Relaxed structures: In6PAs2Sb3

In In6PAs2Sb3, one In atom in 12 (site 5 of 6) was replaced by Ga, Sn or Pb. All runs used one cell of 24 atoms, in which the atoms and the lattice relaxed.

In6PAs2Sb3 (P1), relaxed in r2SCAN (our DFT code):
24
Lattice="-2.5806 -4.4537 7.2976 2.5796 -4.4547 -7.2986 8.9981 2.2289 7.2685" pbc="T T T"
P 3.863 -2.227 -2.74
In 4.331 -4.454 -1.362
As 6.844 -4.453 -0.336
In 11.502 -2.226 0.067
Sb 2.585 -4.453 0.893
In 7.342 -2.226 1.113
As 9.861 -2.225 2.127
In 2.885 -6.681 2.544
In 2.885 -2.227 2.545
Sb 5.561 -6.68 3.312
Sb 5.562 -2.226 3.313
In -1.163 -6.681 3.589
In -1.162 -2.227 3.589
P 1.282 -2.226 4.558
In 5.944 -4.454 4.927
In 5.944 0.001 4.928
Sb 8.601 -4.452 5.735
Sb 8.602 0.002 5.736
In 1.75 -4.453 5.936
As 4.264 -4.453 6.962
In 8.922 -2.226 7.365
Sb 0.005 -4.453 8.191
In 4.762 -2.226 8.411
As 7.281 -2.225 9.425

In6PAs2Sb3 (P1), relaxed in PBEsol (our DFT code):
24
Lattice="-2.5702 -4.4329 7.2625 2.57 -4.4342 -7.2634 8.942 2.2176 7.226" pbc="T T T"
P 3.843 -2.217 -2.726
In 4.306 -4.434 -1.36
As 6.804 -4.434 -0.338
In 11.434 -2.217 0.059
Sb 2.573 -4.433 0.885
In 7.298 -2.217 1.103
As 9.803 -2.216 2.113
In 2.863 -6.65 2.53
In 2.864 -2.217 2.531
Sb 5.529 -6.65 3.291
Sb 5.529 -2.217 3.291
In -1.155 -6.649 3.572
In -1.155 -2.216 3.573
P 1.273 -2.216 4.537
In 5.907 -4.434 4.897
In 5.907 0 4.898
Sb 8.554 -4.433 5.699
Sb 8.554 0.001 5.7
In 1.736 -4.433 5.902
As 4.234 -4.433 6.925
In 8.864 -2.216 7.322
Sb 0.003 -4.432 8.148
In 4.728 -2.216 8.366
As 7.233 -2.215 9.376

In6PAs2Sb3 (P1), relaxed in SOGGA (VASP):
24
Lattice="-2.5611 -4.414 7.2396 2.5602 -4.4159 -7.241 8.9135 2.2095 7.2051" pbc="T T T"
P 3.829 -2.208 -2.716
In 4.292 -4.416 -1.361
As 6.779 -4.415 -0.337
In 11.395 -2.206 0.065
Sb 2.567 -4.414 0.879
In 7.273 -2.208 1.099
As 9.767 -2.205 2.111
In 2.852 -6.622 2.524
In 2.853 -2.207 2.525
Sb 5.51 -6.621 3.28
Sb 5.51 -2.206 3.28
In -1.148 -6.621 3.56
In -1.147 -2.206 3.561
P 1.269 -2.207 4.524
In 5.89 -4.414 4.885
In 5.89 0.001 4.886
Sb 8.528 -4.412 5.682
Sb 8.529 0.003 5.683
In 1.731 -4.415 5.879
As 4.219 -4.414 6.903
In 8.835 -2.205 7.306
Sb 0.006 -4.413 8.119
In 4.712 -2.207 8.339
As 7.206 -2.204 9.351

In6PAs2Sb3 (P1), relaxed in r2SCAN+rVV10 (our DFT code):
24
Lattice="-2.5694 -4.4312 7.2644 2.5681 -4.4322 -7.2655 8.9543 2.2181 7.2339" pbc="T T T"
P 3.844 -2.215 -2.726
In 4.311 -4.431 -1.358
As 6.809 -4.431 -0.334
In 11.446 -2.215 0.067
Sb 2.575 -4.431 0.886
In 7.306 -2.215 1.106
As 9.811 -2.213 2.118
In 2.87 -6.647 2.533
In 2.871 -2.215 2.533
Sb 5.535 -6.646 3.295
Sb 5.536 -2.215 3.295
In -1.157 -6.647 3.571
In -1.157 -2.215 3.572
P 1.275 -2.215 4.539
In 5.914 -4.431 4.905
In 5.915 0.001 4.906
Sb 8.562 -4.429 5.706
Sb 8.562 0.002 5.706
In 1.742 -4.431 5.907
As 4.24 -4.43 6.931
In 8.877 -2.214 7.332
Sb 0.006 -4.43 8.151
In 4.738 -2.214 8.371
As 7.242 -2.213 9.383

In6PAs2Sb3 (P1), relaxed in LDA (CP2K):
24
Lattice="-2.5456 -4.3973 7.2075 2.5457 -4.3987 -7.2083 8.8806 2.1996 7.1796" pbc="T T T"
P 3.813 -2.199 -2.703
In 4.272 -4.398 -1.344
As 6.754 -4.398 -0.331
In 11.353 -2.199 0.064
Sb 2.552 -4.398 0.881
In 7.243 -2.199 1.103
As 9.731 -2.198 2.104
In 2.848 -6.597 2.51
In 2.848 -2.199 2.51
Sb 5.489 -6.597 3.273
Sb 5.489 -2.199 3.273
In -1.146 -6.596 3.547
In -1.146 -2.198 3.547
P 1.267 -2.198 4.505
In 5.87 -4.398 4.864
In 5.87 0 4.864
Sb 8.492 -4.397 5.664
Sb 8.492 0.001 5.665
In 1.726 -4.397 5.864
As 4.208 -4.397 6.877
In 8.807 -2.199 7.271
Sb 0.007 -4.397 8.089
In 4.697 -2.198 8.311
As 7.186 -2.198 9.312

Ga substituting for In (site 5 of 6) in In6PAs2Sb3 (P1), 1 in 12, relaxed in r2SCAN (our DFT code):
24
Lattice="-2.5562 -4.4246 7.2526 2.5511 -4.4265 -7.2556 8.9615 2.2204 7.2447" pbc="T T T"
In 2.512 -4.411 -7.141
In 4.305 -4.425 -1.35
As 6.808 -4.42 -0.322
Sb 2.578 -4.517 0.957
In 7.301 -2.21 1.124
As 9.809 -2.206 2.129
Ga 2.868 -6.638 2.545
In 2.872 -2.212 2.522
Sb 5.397 -6.64 3.274
Sb 5.535 -2.197 3.312
In -1.11 -6.636 3.542
In -1.153 -2.214 3.563
P 1.365 -6.635 4.44
P 1.277 -2.21 4.533
In 5.884 -4.441 4.894
In 5.947 0.026 4.914
Sb 8.533 -4.43 5.697
Sb 8.614 0.017 5.721
In 1.748 -4.422 5.902
As 4.239 -4.42 6.939
In 8.888 -2.226 7.343
Sb 0.043 -4.328 8.215
In 4.706 -2.206 8.391
As 7.229 -2.204 9.383

Ga substituting for In (site 5 of 6) in In6PAs2Sb3 (P1), 1 in 12, relaxed in PBEsol (our DFT code):
24
Lattice="-2.5444 -4.4014 7.2205 2.5395 -4.4042 -7.224 8.9129 2.2092 7.2104" pbc="T T T"
In 2.501 -4.388 -7.108
In 4.281 -4.402 -1.348
As 6.771 -4.398 -0.323
Sb 2.568 -4.495 0.949
In 7.26 -2.199 1.117
As 9.755 -2.194 2.119
Ga 2.849 -6.604 2.535
In 2.853 -2.2 2.508
Sb 5.369 -6.608 3.256
Sb 5.504 -2.184 3.295
In -1.102 -6.602 3.527
In -1.143 -2.202 3.548
P 1.355 -6.601 4.425
P 1.27 -2.199 4.513
In 5.852 -4.418 4.868
In 5.92 0.027 4.893
Sb 8.49 -4.407 5.666
Sb 8.573 0.017 5.694
In 1.736 -4.399 5.871
As 4.214 -4.397 6.906
In 8.838 -2.215 7.31
Sb 0.045 -4.304 8.175
In 4.678 -2.194 8.352
As 7.187 -2.192 9.343

Ga substituting for In (site 5 of 6) in In6PAs2Sb3 (P1), 1 in 12, relaxed in SOGGA (VASP):
24
Lattice="-2.5364 -4.385 7.1958 2.5309 -4.3882 -7.1997 8.8809 2.2021 7.185" pbc="T T T"
In 2.491 -4.371 -7.081
In 4.265 -4.386 -1.348
As 6.746 -4.381 -0.324
Sb 2.56 -4.481 0.944
In 7.233 -2.191 1.112
As 9.717 -2.185 2.114
Ga 2.835 -6.58 2.529
In 2.839 -2.192 2.498
Sb 5.348 -6.582 3.242
Sb 5.483 -2.173 3.282
In -1.096 -6.577 3.514
In -1.135 -2.195 3.535
P 1.349 -6.577 4.41
P 1.266 -2.191 4.498
In 5.83 -4.4 4.852
In 5.903 0.03 4.877
Sb 8.46 -4.391 5.643
Sb 8.549 0.018 5.674
In 1.729 -4.384 5.847
As 4.195 -4.38 6.883
In 8.804 -2.209 7.286
Sb 0.046 -4.286 8.145
In 4.659 -2.185 8.322
As 7.157 -2.183 9.312

Ga substituting for In (site 5 of 6) in In6PAs2Sb3 (P1), 1 in 12, relaxed in r2SCAN+rVV10 (our DFT code):
24
Lattice="-2.5451 -4.4026 7.2198 2.5394 -4.4048 -7.2231 8.9186 2.2103 7.2112" pbc="T T T"
In 2.5 -4.389 -7.108
In 4.284 -4.402 -1.346
As 6.775 -4.398 -0.321
Sb 2.569 -4.496 0.95
In 7.265 -2.199 1.117
As 9.759 -2.194 2.119
Ga 2.856 -6.605 2.532
In 2.856 -2.2 2.509
Sb 5.372 -6.607 3.258
Sb 5.508 -2.184 3.295
In -1.103 -6.604 3.523
In -1.147 -2.203 3.547
P 1.359 -6.603 4.419
P 1.269 -2.199 4.514
In 5.853 -4.417 4.872
In 5.924 0.027 4.894
Sb 8.492 -4.407 5.668
Sb 8.58 0.017 5.694
In 1.738 -4.401 5.873
As 4.215 -4.398 6.909
In 8.844 -2.215 7.312
Sb 0.044 -4.305 8.175
In 4.682 -2.194 8.353
As 7.19 -2.192 9.342

Ga substituting for In (site 5 of 6) in In6PAs2Sb3 (P1), 1 in 12, relaxed in HSE06 (our DFT code):
24
Lattice="-2.5574 -4.4248 7.2403 2.543 -4.4215 -7.2434 8.9647 2.2286 7.237" pbc="T T T"
In 2.505 -4.409 -7.133
In 4.297 -4.419 -1.345
As 6.802 -4.41 -0.319
Sb 2.571 -4.507 0.953
In 7.296 -2.2 1.128
As 9.806 -2.193 2.129
Ga 2.863 -6.634 2.539
In 2.872 -2.21 2.518
Sb 5.395 -6.629 3.273
Sb 5.53 -2.19 3.31
In -1.118 -6.634 3.541
In -1.152 -2.214 3.56
P 1.353 -6.63 4.439
P 1.277 -2.207 4.525
In 5.886 -4.433 4.886
In 5.948 0.029 4.906
Sb 8.53 -4.416 5.693
Sb 8.608 0.027 5.716
In 1.745 -4.417 5.895
As 4.238 -4.412 6.928
In 8.889 -2.215 7.332
Sb 0.038 -4.33 8.199
In 4.707 -2.2 8.381
As 7.231 -2.194 9.372

Ga substituting for In (site 5 of 6) in In6PAs2Sb3 (P1), 1 in 12, relaxed in B1WC (VASP):
24
Lattice="-2.5467 -4.3791 7.1713 2.532 -4.3838 -7.1793 8.8496 2.2122 7.1447" pbc="T T T"
In 4.252 -4.378 -1.344
As 6.73 -4.366 -0.336
In 11.34 -2.162 0.074
Sb 2.548 -4.469 0.935
In 7.211 -2.179 1.096
As 9.692 -2.17 2.083
Ga 2.827 -6.574 2.506
In 2.826 -2.189 2.481
Sb 5.33 -6.564 3.222
Sb 5.461 -2.161 3.256
In -1.113 -6.572 3.501
In -1.153 -2.191 3.531
P 1.334 -6.564 4.386
P 1.252 -2.182 4.478
In 5.802 -4.386 4.818
In 5.878 0.028 4.846
Sb 8.422 -4.367 5.612
Sb 8.515 0.028 5.638
In 1.708 -4.374 5.829
As 4.174 -4.363 6.847
In 8.771 -2.195 7.244
Sb 0.022 -4.278 8.112
In 4.631 -2.174 8.286
As 7.126 -2.165 9.264

Ga substituting for In (site 5 of 6) in In6PAs2Sb3 (P1), 1 in 12, relaxed in LDA (CP2K):
24
Lattice="-2.5236 -4.3722 7.1624 2.5206 -4.3745 -7.1649 8.8432 2.1917 7.1518" pbc="T T T"
In 2.483 -4.36 -7.055
In 4.246 -4.372 -1.333
As 6.72 -4.37 -0.32
Sb 2.546 -4.463 0.943
In 7.203 -2.186 1.111
As 9.681 -2.183 2.102
Ga 2.833 -6.558 2.508
In 2.834 -2.185 2.486
Sb 5.33 -6.564 3.232
Sb 5.462 -2.173 3.27
In -1.095 -6.558 3.501
In -1.137 -2.188 3.522
P 1.347 -6.558 4.387
P 1.262 -2.185 4.479
In 5.81 -4.39 4.827
In 5.873 0.025 4.847
Sb 8.426 -4.381 5.625
Sb 8.504 0.014 5.648
In 1.721 -4.372 5.828
As 4.183 -4.37 6.852
In 8.771 -2.202 7.246
Sb 0.044 -4.278 8.111
In 4.64 -2.181 8.287
As 7.132 -2.181 9.267

Sn substituting for In (site 5 of 6) in In6PAs2Sb3 (P1), 1 in 12, relaxed in r2SCAN (our DFT code):
24
Lattice="-2.5871 -4.4689 7.3283 2.5879 -4.4887 -7.3401 8.9936 2.2482 7.2968" pbc="T T T"
In 4.367 -4.505 -1.404
As 6.85 -4.472 -0.338
In 11.473 -2.227 0.066
Sb 2.58 -4.443 0.872
Sb 2.587 -0.035 0.875
In 7.346 -2.241 1.101
As 9.853 -2.238 2.143
Sn 2.893 -6.723 2.516
In 2.893 -2.239 2.606
Sb 5.583 -6.712 3.33
Sb 5.58 -2.228 3.324
In -1.166 -6.714 3.578
In -1.173 -2.237 3.594
P 1.298 -6.71 4.562
P 1.259 -2.234 4.586
In 5.917 -4.453 4.954
In 5.946 -0.011 4.968
Sb 8.593 -4.477 5.74
Sb 8.629 0.017 5.766
In 1.778 -4.455 5.93
As 4.256 -4.474 7.001
In 8.873 -2.245 7.39
In 4.752 -2.229 8.41
As 7.254 -2.224 9.475

Sn substituting for In (site 5 of 6) in In6PAs2Sb3 (P1), 1 in 12, relaxed in PBEsol (our DFT code):
24
Lattice="-2.5721 -4.4605 7.301 2.5731 -4.466 -7.304 8.9166 2.233 7.2541" pbc="T T T"
In 4.331 -4.485 -1.405
As 6.797 -4.458 -0.335
In 11.37 -2.215 0.062
Sb 2.559 -4.422 0.865
Sb 2.565 -0.042 0.868
In 7.279 -2.234 1.088
As 9.767 -2.233 2.134
Sn 2.879 -6.697 2.502
In 2.869 -2.231 2.598
Sb 5.554 -6.697 3.33
Sb 5.543 -2.226 3.309
In -1.161 -6.692 3.561
In -1.174 -2.232 3.573
P 1.287 -6.693 4.542
P 1.241 -2.231 4.567
In 5.865 -4.44 4.935
In 5.905 -0.021 4.946
Sb 8.528 -4.47 5.712
Sb 8.576 0.011 5.738
In 1.756 -4.443 5.897
As 4.214 -4.468 6.975
In 8.785 -2.247 7.351
In 4.696 -2.229 8.368
As 7.183 -2.227 9.433

Sn substituting for In (site 5 of 6) in In6PAs2Sb3 (P1), 1 in 12, relaxed in SOGGA (VASP):
24
Lattice="-2.5638 -4.4467 7.2774 2.565 -4.4504 -7.2792 8.8778 2.2246 7.2261" pbc="T T T"
In 4.313 -4.468 -1.406
As 6.769 -4.442 -0.336
In 11.324 -2.209 0.063
Sb 2.55 -4.402 0.859
Sb 2.558 -0.046 0.864
In 7.247 -2.228 1.081
As 9.724 -2.225 2.128
Sn 2.863 -6.673 2.492
In 2.853 -2.224 2.597
Sb 5.532 -6.676 3.315
Sb 5.522 -2.221 3.297
In -1.154 -6.668 3.549
In -1.171 -2.225 3.559
P 1.282 -6.671 4.527
P 1.23 -2.224 4.556
In 5.838 -4.429 4.918
In 5.882 -0.021 4.928
Sb 8.495 -4.459 5.689
Sb 8.546 0.01 5.715
In 1.745 -4.43 5.873
As 4.193 -4.455 6.952
In 8.745 -2.242 7.323
In 4.674 -2.222 8.335
As 7.149 -2.221 9.4

Sn substituting for In (site 5 of 6) in In6PAs2Sb3 (P1), 1 in 12, relaxed in r2SCAN+rVV10 (our DFT code):
24
Lattice="-2.5743 -4.4401 7.29 2.5762 -4.4702 -7.3078 8.9472 2.24 7.2619" pbc="T T T"
In 4.345 -4.482 -1.402
As 6.814 -4.447 -0.34
In 11.414 -2.216 0.067
Sb 2.57 -4.418 0.862
Sb 2.577 -0.039 0.864
In 7.31 -2.23 1.092
As 9.8 -2.225 2.134
Sn 2.878 -6.692 2.496
In 2.878 -2.227 2.593
Sb 5.557 -6.673 3.306
Sb 5.554 -2.212 3.303
In -1.157 -6.676 3.558
In -1.167 -2.224 3.575
P 1.291 -6.67 4.538
P 1.251 -2.219 4.566
In 5.887 -4.426 4.927
In 5.918 -0.007 4.944
Sb 8.551 -4.45 5.707
Sb 8.588 0.022 5.737
In 1.769 -4.431 5.896
As 4.231 -4.446 6.966
In 8.826 -2.23 7.354
In 4.727 -2.212 8.366
As 7.213 -2.206 9.43

Sn substituting for In (site 5 of 6) in In6PAs2Sb3 (P1), 1 in 12, relaxed in HSE06 (our DFT code):
24
Lattice="-2.5886 -4.4628 7.3136 2.5852 -4.4712 -7.3199 9.0217 2.242 7.2883" pbc="T T T"
In 4.375 -4.487 -1.39
As 6.863 -4.459 -0.33
In 11.506 -2.216 0.076
Sb 2.58 -4.435 0.871
Sb 2.591 -0.023 0.88
In 7.367 -2.233 1.113
As 9.88 -2.23 2.147
Sn 2.896 -6.696 2.523
In 2.901 -2.232 2.6
Sb 5.585 -6.698 3.323
Sb 5.586 -2.221 3.323
In -1.169 -6.698 3.58
In -1.168 -2.237 3.593
P 1.294 -6.7 4.554
P 1.269 -2.231 4.579
In 5.937 -4.445 4.947
In 5.966 -0.008 4.963
Sb 8.61 -4.464 5.738
Sb 8.645 0.015 5.76
In 1.784 -4.449 5.924
As 4.269 -4.464 6.99
In 8.906 -2.239 7.384
In 4.778 -2.225 8.403
As 7.284 -2.223 9.463

Sn substituting for In (site 5 of 6) in In6PAs2Sb3 (P1), 1 in 12, relaxed in LDA (CP2K):
24
Lattice="-2.5495 -4.4267 7.241 2.5502 -4.4306 -7.2431 8.8485 2.2153 7.1977" pbc="T T T"
In 4.297 -4.451 -1.387
As 6.746 -4.423 -0.328
In 11.286 -2.197 0.062
Sb 2.538 -4.395 0.865
Sb 2.545 -0.034 0.867
In 7.221 -2.217 1.087
As 9.692 -2.216 2.119
Sn 2.86 -6.645 2.48
In 2.847 -2.214 2.574
Sb 5.499 -6.646 3.303
Sb 5.497 -2.209 3.286
In -1.151 -6.64 3.533
In -1.168 -2.215 3.546
P 1.284 -6.641 4.501
P 1.231 -2.214 4.532
In 5.82 -4.407 4.891
In 5.861 -0.019 4.903
Sb 8.459 -4.437 5.668
Sb 8.51 0.011 5.693
In 1.745 -4.408 5.855
As 4.186 -4.434 6.922
In 8.721 -2.23 7.289
In 4.658 -2.212 8.306
As 7.129 -2.21 9.357

Pb substituting for In (site 5 of 6) in In6PAs2Sb3 (P1), 1 in 12, relaxed in r2SCAN (our DFT code):
24
Lattice="-2.6037 -4.4678 7.3427 2.6021 -4.4775 -7.3493 9.042 2.2433 7.305" pbc="T T T"
P 3.796 -2.245 -2.656
In 4.384 -4.495 -1.392
As 6.879 -4.467 -0.344
In 11.545 -2.239 0.054
Sb 2.591 -4.38 0.816
Sb 2.594 -0.057 0.841
In 7.396 -2.234 1.107
As 9.917 -2.233 2.141
Pb 2.877 -6.683 2.553
In 2.915 -2.228 2.585
Sb 5.675 -6.7 3.319
Sb 5.602 -2.233 3.32
In -1.21 -6.712 3.63
In -1.168 -2.238 3.608
P 1.283 -2.238 4.586
In 5.984 -4.458 4.953
In 5.952 -0.006 4.957
Sb 8.656 -4.471 5.76
Sb 8.61 0.001 5.771
In 1.776 -4.462 5.96
As 4.288 -4.473 6.992
In 8.945 -2.235 7.399
In 4.82 -2.233 8.42
As 7.325 -2.234 9.488

Pb substituting for In (site 5 of 6) in In6PAs2Sb3 (P1), 1 in 12, relaxed in PBEsol (our DFT code):
24
Lattice="-2.5891 -4.4333 7.303 2.5887 -4.4732 -7.3276 8.9752 2.247 7.2726" pbc="T T T"
P 3.82 -2.221 -2.694
In 4.348 -4.467 -1.403
As 6.831 -4.438 -0.352
In 11.444 -2.227 0.046
Sb 2.572 -4.368 0.826
Sb 2.571 -0.111 0.806
In 7.344 -2.225 1.097
As 9.841 -2.215 2.132
Pb 2.878 -6.71 2.483
In 2.882 -2.231 2.6
Sb 5.636 -6.653 3.309
Sb 5.564 -2.206 3.296
In -1.181 -6.669 3.59
In -1.167 -2.221 3.588
P 1.256 -2.208 4.577
In 5.927 -4.411 4.934
In 5.918 -0.001 4.942
Sb 8.592 -4.436 5.716
Sb 8.575 0.019 5.739
In 1.771 -4.425 5.904
As 4.248 -4.435 6.965
In 8.867 -2.216 7.361
In 4.766 -2.2 8.379
As 7.254 -2.197 9.441

Pb substituting for In (site 5 of 6) in In6PAs2Sb3 (P1), 1 in 12, relaxed in SOGGA (VASP):
24
Lattice="-2.5788 -4.4141 7.2724 2.5778 -4.4529 -7.2965 8.9327 2.2374 7.2398" pbc="T T T"
P 3.802 -2.21 -2.681
In 4.327 -4.444 -1.399
As 6.797 -4.414 -0.353
In 11.392 -2.217 0.048
Sb 2.561 -4.355 0.823
Sb 2.564 -0.127 0.797
In 7.311 -2.213 1.089
As 9.795 -2.203 2.126
Pb 2.856 -6.694 2.47
In 2.867 -2.231 2.596
Sb 5.604 -6.614 3.288
Sb 5.541 -2.19 3.28
In -1.174 -6.637 3.577
In -1.159 -2.212 3.571
P 1.247 -2.197 4.561
In 5.902 -4.385 4.915
In 5.889 0.01 4.917
Sb 8.558 -4.417 5.69
Sb 8.536 0.02 5.712
In 1.764 -4.406 5.872
As 4.226 -4.414 6.936
In 8.823 -2.205 7.331
In 4.739 -2.188 8.34
As 7.214 -2.187 9.402

Pb substituting for In (site 5 of 6) in In6PAs2Sb3 (P1), 1 in 12, relaxed in r2SCAN+rVV10 (our DFT code):
24
Lattice="-2.5927 -4.4457 7.3087 2.5908 -4.4541 -7.3146 8.9943 2.2316 7.2674" pbc="T T T"
P 3.774 -2.235 -2.634
In 4.365 -4.477 -1.388
As 6.844 -4.444 -0.342
In 11.489 -2.227 0.054
Sb 2.579 -4.355 0.806
Sb 2.586 -0.053 0.838
In 7.361 -2.223 1.099
As 9.865 -2.221 2.13
Pb 2.852 -6.643 2.544
In 2.901 -2.217 2.572
Sb 5.642 -6.664 3.294
Sb 5.576 -2.222 3.301
In -1.206 -6.679 3.616
In -1.163 -2.228 3.59
P 1.276 -2.23 4.564
In 5.955 -4.437 4.927
In 5.916 -0.003 4.929
Sb 8.614 -4.449 5.729
Sb 8.563 0.003 5.74
In 1.768 -4.439 5.932
As 4.266 -4.452 6.957
In 8.894 -2.224 7.363
In 4.794 -2.224 8.375
As 7.283 -2.225 9.444

Pb substituting for In (site 5 of 6) in In6PAs2Sb3 (P1), 1 in 12, relaxed in HSE06 (our DFT code):
24
Lattice="-2.604 -4.475 7.3357 2.5983 -4.4656 -7.332 9.0401 2.2379 7.2914" pbc="T T T"
P 3.815 -2.245 -2.669
In 4.381 -4.487 -1.389
As 6.875 -4.467 -0.335
In 11.542 -2.228 0.061
Sb 2.587 -4.361 0.811
Sb 2.592 -0.057 0.852
In 7.39 -2.235 1.112
As 9.912 -2.23 2.144
Pb 2.871 -6.663 2.532
In 2.915 -2.227 2.592
Sb 5.654 -6.706 3.32
Sb 5.599 -2.239 3.324
In -1.206 -6.712 3.636
In -1.168 -2.243 3.608
P 1.281 -2.246 4.586
In 5.95 -0.009 4.949
In 5.98 -4.467 4.951
Sb 8.649 -4.471 5.758
Sb 8.608 0.007 5.762
In 1.771 -4.472 5.959
As 4.285 -4.48 6.99
In 8.937 -2.231 7.385
In 4.814 -2.242 8.416
As 7.323 -2.242 9.477

Pb substituting for In (site 5 of 6) in In6PAs2Sb3 (P1), 1 in 12, relaxed in LDA (CP2K):
24
Lattice="-2.5613 -4.3974 7.2389 2.5621 -4.4362 -7.2623 8.9005 2.2267 7.2151" pbc="T T T"
P 3.802 -2.205 -2.685
In 4.311 -4.435 -1.385
As 6.773 -4.403 -0.342
In 11.354 -2.204 0.051
Sb 2.55 -4.352 0.833
Sb 2.553 -0.082 0.821
In 7.278 -2.208 1.096
As 9.757 -2.2 2.118
Pb 2.862 -6.648 2.465
In 2.859 -2.211 2.57
Sb 5.564 -6.605 3.281
Sb 5.515 -2.188 3.274
In -1.163 -6.615 3.553
In -1.157 -2.203 3.557
P 1.247 -2.192 4.537
In 5.872 -4.38 4.888
In 5.877 -0.002 4.902
Sb 8.513 -4.403 5.668
Sb 8.515 0.02 5.696
In 1.758 -4.39 5.86
As 4.214 -4.402 6.911
In 8.794 -2.203 7.298
In 4.719 -2.185 8.315
As 7.19 -2.181 9.363
